Computed properties of Zr2VSe6 (C2/m)

Zr2VSe6 was built from Ti2VSe6 (C2/m) by replacing Ti by Zr.

Method
r2SCAN+D3(BJ): meta-GGA DFT (our DFT code), gave the structure
HSE06+D3(BJ): hybrid DFT (our DFT code), relaxed for itself
rVV10: plane-wave DFT (our DFT code), relaxed for itself

Computing times, on virtual CPUs of a shared AMD EPYC server
Method | k-points | One run
r2SCAN+D3(BJ) (our DFT code) | 8×4×8 | 2.7 min on 4 CPUs
rVV10 (our DFT code) | 8×4×8 | 72 s on 2 CPUs
HSE03 (our DFT code) | 5×3×5 | 70 s on 6 CPUs
HSE06+D3(BJ) (our DFT code) | 8×4×8 | 1.9 min on 16 CPUs
PBEsol+DMFT (w2dynamics) | 10×6×10 | not given
One run is the wall time to compute the 9-atom cell from scratch, at fixed geometry with those k-points, plus any analysis of its bands, orbitals and charges, which differs between methods. DMFT's k-points and times are for primitive cells, which can have fewer atoms, and one run covers its bands and all the iterations of its loop.

r2SCAN+D3(BJ): This metal's shear constants change too much with the k-mesh or smearing to give. r2SCAN+D3(BJ) tends to overstate a metal's moments. HSE06+D3(BJ) (our DFT code): In tests on layered crystals, this functional made a layer's own lattice about 1% too small, and put the layers about 3% too close. HSE06+D3(BJ) tends to make a metal's bands too wide and its moments too large, so a GGA is often nearer to measurement. Bulk Zr2VSe6 was computed with parallel spins. At its relaxed geometry under rVV10, the lower of two antiparallel starts ends about 20 meV per magnetic atom higher, and no other order was tried.

Structure
The crystal is monoclinic (C2/m). Its primitive cell in extended XYZ format, in Å:
9
Lattice="0 3.6881 0 -2.5915 0 7.1982 8.1275 -1.8441 0.5024" pbc="T T T"
Zr 3.757 0 5.174
Zr 1.779 1.844 2.526
V 0 0 0
Se 2.445 0 0.726
Se 3.091 1.844 6.975
Se 1.16 0 4.37
Se 4.376 1.844 3.331
Se -1.9 1.844 5.572
Se 7.436 0 2.128

Properties
Property | r2SCAN+D3(BJ) | HSE06+D3(BJ) | rVV10
Formation energy (eV/atom) | −1.269 | −1.258 | −1.030
Spin moment per atom (μB) | 0.13 | 0.11 | 0.13
Volume per atom (Å³) | 24.51 | 23.07 | 24.99
Bulk modulus (GPa) | 33 | n/a | n/a

It has no band gap in r2SCAN+D3(BJ), and the states at the Fermi level are mainly Se p and V d. It has none in HSE06+D3(BJ) either. VdW-DF2 in the program VASP disagrees on the volume per atom, giving 27.49 Å³. Dynamical mean-field theory (PBEsol+DMFT in w2dynamics; U = 4.9 eV and J = 0.64 eV on V d; a static U of 3 eV on Se p) describes the paramagnet at 600 K. Such results depend on U and J, and some true Mott insulators stay metals. The paramagnet is a metal whose quasiparticles are damped, so its mass enhancement is rough. It has a mass enhancement of 2.0 and unscreened d moments of up to 1.2 μB.

Stability
At 0 K, rVV10 finds almost no stiffness against one strain.